Computed properties of CsSc3Au2Te6 (C2/m)

The starting structure is that of CsSc3Cu2Te6 (C2/m), with Cu replaced by Au.

The geometry is from LDA (VASP, 450 eV cutoff) under symmetry constraints. Values from the machine-learned potential PET-OMat-S follow a separate relaxation.

Computing times, on virtual CPUs of a shared server
Method | k-points | One run
LDA (VASP) | 6×6×3 | 6.2 min on 2 CPUs
PET-OMat-S | n/a | under 1 s on 1 CPU
One run is the wall time to compute the 12-atom cell from scratch, at fixed geometry with those k-points, plus any analysis of its bands, orbitals and charges, which differs between methods.

{"space_group": "C2/m (No. 12)", "abc_angstrom": [17.289, 4.146, 10.328], "angles": [90, 110.91, 90], "sites": [["Sc", "4i", 0.29, 0, 0.3639], ["Sc", "2c", 0, 0, 0.5], ["Te", "4i", 0.4392, 0, 0.2927], ["Te", "4i", 0.1437, 0, 0.4322], ["Te", "4i", 0.6962, 0, 0.1693], ["Cs", "2a", 0, 0, 0], ["Au", "4i", 0.2889, 0, 0.0885]]}

Cs has 4 Te at 3.82 Å.

At 0 K, LDA finds a vibration that is very soft or unstable.

Formation energy (eV/atom): LDA gives −0.955, PET-OMat-S gives −0.962
Volume per atom (Å³): LDA gives 28.81, PET-OMat-S gives 31.66
Bulk modulus (GPa): LDA gives 40, PET-OMat-S gives 31
Highest TO phonon at Γ (cm⁻¹): LDA gives 245, PET-OMat-S gives 226

It has no band gap in LDA.